Relaxed structures: MgTiO3

Biaxial strain was applied to MgTiO3 in the (001) plane. Positive strain is tensile. Indices refer to the conventional cell of the ordered crystal (C2/m). The atoms and the rest of the lattice relaxed, so that the only stress is the imposed one.

MgTiO3 (C2/m), +1% biaxial strain in the (001) plane, relaxed in PBE (VASP):
{"group": "C2/m", "cell": {"a": 12.725, "b": 3.084, "c": 6.088, "beta": 105.57}, "sites": [["Mg", "4i", 0.092, 0, 0.788], ["O", "4i", 0.0052, 0.5, 0.26], ["O", "4i", 0.165, 0, 0.1218], ["O", "4i", 0.1746, 0, 0.5535], ["Ti", "4i", 0.1528, 0.5, 0.3132]]}

MgTiO3 (C2/m), +2% biaxial strain in the (001) plane, relaxed in PBE (VASP):
{"group": "C2/m", "cell": {"a": 12.851, "b": 3.115, "c": 6.04, "beta": 105.8}, "sites": [["Mg", "4i", 0.0886, 0, 0.7829], ["O", "4i", 0.0071, 0.5, 0.2642], ["O", "4i", 0.1622, 0, 0.1196], ["O", "4i", 0.176, 0, 0.5565], ["Ti", "4i", 0.1535, 0.5, 0.3119]]}

MgTiO3 (C2/m), +3% biaxial strain in the (001) plane, relaxed in PBE (VASP):
{"group": "C2/m", "cell": {"a": 12.977, "b": 3.145, "c": 5.998, "beta": 106.07}, "sites": [["Mg", "4i", 0.0859, 0, 0.7785], ["O", "4i", 0.0087, 0.5, 0.2678], ["O", "4i", 0.1597, 0, 0.1182], ["O", "4i", 0.1773, 0, 0.5593], ["Ti", "4i", 0.1539, 0.5, 0.311]]}

MgTiO3 (C2/m), +3% biaxial strain in the (001) plane, other dimensions held, relaxed in PBE (VASP):
{"group": "C2/m", "cell": {"a": 12.977, "b": 3.145, "c": 6.157, "beta": 105.84}, "sites": [["Mg", "4i", 0.089, 0, 0.7854], ["O", "4i", 0.0067, 0.5, 0.2655], ["O", "4i", 0.1593, 0, 0.1238], ["O", "4i", 0.1761, 0, 0.5574], ["Ti", "4i", 0.1523, 0.5, 0.3149]]}
